Relaxed structures: BaSrZrSnO6

In BaSrZrSnO6, every Ba atom was replaced by Ca or Pb. Each began in the structure of BaSrZrSnO6, and the atoms and the lattice relaxed within its symmetry.

BaSrZrSnO6 (F-43m), unstable to distortion according to a learned potential, relaxed in rVV10 (our DFT code):
{"group": "F-43m", "cell": {"a": 8.358}, "sites": [["Ba", "4d", 0.25, 0.25, 0.75], ["O", "24f", 0, 0, 0.2492], ["Sn", "4a", 0, 0, 0], ["Sr", "4c", 0.25, 0.25, 0.25], ["Zr", "4b", 0, 0, 0.5]]}

BaSrZrSnO6 (F-43m), unstable to distortion according to a learned potential, relaxed in r2SCAN+rVV10 (our DFT code):
{"group": "F-43m", "cell": {"a": 8.247}, "sites": [["Ba", "4d", 0.25, 0.25, 0.75], ["O", "24f", 0, 0, 0.2483], ["Sn", "4a", 0, 0, 0], ["Sr", "4c", 0.25, 0.25, 0.25], ["Zr", "4b", 0, 0, 0.5]]}

CaSrZrSnO6 (F-43m), unstable to distortion according to a learned potential, relaxed in r2SCAN (our DFT code):
{"group": "F-43m", "cell": {"a": 8.165}, "sites": [["Ca", "4d", 0.25, 0.25, 0.75], ["O", "24f", 0, 0, 0.2481], ["Sn", "4a", 0, 0, 0], ["Sr", "4c", 0.25, 0.25, 0.25], ["Zr", "4b", 0, 0, 0.5]]}

CaSrZrSnO6 (F-43m), unstable to distortion according to a learned potential, relaxed in PBEsol (VASP):
{"group": "F-43m", "cell": {"a": 8.157}, "sites": [["Ca", "4d", 0.25, 0.25, 0.75], ["O", "24f", 0, 0, 0.2487], ["Sn", "4a", 0, 0, 0], ["Sr", "4c", 0.25, 0.25, 0.25], ["Zr", "4b", 0, 0, 0.5]]}

CaSrZrSnO6 (F-43m), unstable to distortion according to a learned potential, relaxed in rVV10 (our DFT code):
{"group": "F-43m", "cell": {"a": 8.253}, "sites": [["Ca", "4d", 0.25, 0.25, 0.75], ["O", "24f", 0, 0, 0.2488], ["Sn", "4a", 0, 0, 0], ["Sr", "4c", 0.25, 0.25, 0.25], ["Zr", "4b", 0, 0, 0.5]]}

CaSrZrSnO6 (F-43m), unstable to distortion according to a learned potential, relaxed in r2SCAN+rVV10 (our DFT code):
{"group": "F-43m", "cell": {"a": 8.145}, "sites": [["Ca", "4d", 0.25, 0.25, 0.75], ["O", "24f", 0, 0, 0.248], ["Sn", "4a", 0, 0, 0], ["Sr", "4c", 0.25, 0.25, 0.25], ["Zr", "4b", 0, 0, 0.5]]}

PbSrZrSnO6 (F-43m), unstable to distortion according to a learned potential, relaxed in PBEsol (VASP):
{"group": "F-43m", "cell": {"a": 8.204}, "sites": [["O", "24f", 0, 0, 0.2488], ["Pb", "4d", 0.25, 0.25, 0.75], ["Sn", "4a", 0, 0, 0], ["Sr", "4c", 0.25, 0.25, 0.25], ["Zr", "4b", 0, 0, 0.5]]}

PbSrZrSnO6 (F-43m), unstable to distortion according to a learned potential, relaxed in rVV10 (our DFT code):
{"group": "F-43m", "cell": {"a": 8.311}, "sites": [["O", "24f", 0, 0, 0.2488], ["Pb", "4d", 0.25, 0.25, 0.75], ["Sn", "4a", 0, 0, 0], ["Sr", "4c", 0.25, 0.25, 0.25], ["Zr", "4b", 0, 0, 0.5]]}

PbSrZrSnO6 (F-43m), unstable to distortion according to a learned potential, relaxed in r2SCAN+rVV10 (our DFT code):
{"group": "F-43m", "cell": {"a": 8.196}, "sites": [["O", "24f", 0, 0, 0.248], ["Pb", "4d", 0.25, 0.25, 0.75], ["Sn", "4a", 0, 0, 0], ["Sr", "4c", 0.25, 0.25, 0.25], ["Zr", "4b", 0, 0, 0.5]]}

PbSrZrSnO6 (F-43m), held on the lattice of BaSrZrSnO6, relaxed in r2SCAN (our DFT code):
{"group": "F-43m", "cell": {"a": 8.27}, "sites": [["O", "24f", 0, 0, 0.2481], ["Pb", "4d", 0.25, 0.25, 0.75], ["Sn", "4a", 0, 0, 0], ["Sr", "4c", 0.25, 0.25, 0.25], ["Zr", "4b", 0, 0, 0.5]]}

PbSrZrSnO6 (F-43m), held on the lattice of BaSrZrSnO6, relaxed in PBEsol (VASP):
{"group": "F-43m", "cell": {"a": 8.249}, "sites": [["O", "24f", 0, 0, 0.2488], ["Pb", "4d", 0.25, 0.25, 0.75], ["Sn", "4a", 0, 0, 0], ["Sr", "4c", 0.25, 0.25, 0.25], ["Zr", "4b", 0, 0, 0.5]]}

PbSrZrSnO6 (F-43m), held on the lattice of BaSrZrSnO6, relaxed in rVV10 (our DFT code):
{"group": "F-43m", "cell": {"a": 8.358}, "sites": [["O", "24f", 0, 0, 0.2489], ["Pb", "4d", 0.25, 0.25, 0.75], ["Sn", "4a", 0, 0, 0], ["Sr", "4c", 0.25, 0.25, 0.25], ["Zr", "4b", 0, 0, 0.5]]}

PbSrZrSnO6 (F-43m), held on the lattice of BaSrZrSnO6, relaxed in r2SCAN+rVV10 (our DFT code):
{"group": "F-43m", "cell": {"a": 8.248}, "sites": [["O", "24f", 0, 0, 0.2481], ["Pb", "4d", 0.25, 0.25, 0.75], ["Sn", "4a", 0, 0, 0], ["Sr", "4c", 0.25, 0.25, 0.25], ["Zr", "4b", 0, 0, 0.5]]}
